Computed properties of Mo2Al (I4/mmm)

Mo2Al was derived from Cr2Al (I4/mmm) by replacing Cr by Mo.

The geometry is from r2SCAN (VASP, 450 eV cutoff) under symmetry constraints. Values from the machine-learned potential PET-OMat-S follow a separate relaxation.

Computing times, on virtual CPUs of a shared AMD EPYC server
Method | k-points | One run
r2SCAN (VASP) | 13×13×13 | not given
r2SCAN (GPAW) | 13×13×13 | 3.2 min on 8 CPUs
LAK (VASP) | 13×13×13 | not given
PET-OMat-S | n/a | under 1 s on 1 CPU
One run is the wall time to compute the 3-atom cell from scratch, at fixed geometry with those k-points, plus any analysis of its bands, orbitals and charges, which differs between methods.

The Fermi velocity is from interpolated bands, which at times puts it 10 to 20% too low. The density of states is a broadened average over interpolated bands, and can be 20% or more from the value at the Fermi level itself.

The crystal is tetragonal (I4/mmm). Its primitive cell in POSCAR format:
Mo2Al
1.0
-3.2268 0 0
0 3.2268 0
1.6134 -1.6134 -4.4566
Al Mo
1 2
Direct
0 0 0
0.6766 0.6766 0.3531
0.3234 0.3234 0.6469

Formation energy (eV/atom): r2SCAN gives −0.173, PET-OMat-S gives −0.159
Volume per atom (Å³): r2SCAN gives 15.47, PET-OMat-S gives 15.59
Bulk modulus (GPa): PET-OMat-S gives 179
Density of states at E_F (states/eV per atom): r2SCAN gives 0.77
Mean Fermi velocity (10⁵ m/s): r2SCAN gives 3.6

It has no band gap in r2SCAN, and the states at the Fermi level are mainly Mo d.

At 0 K, PET-OMat-S finds no imaginary vibration in a supercell of 24 atoms.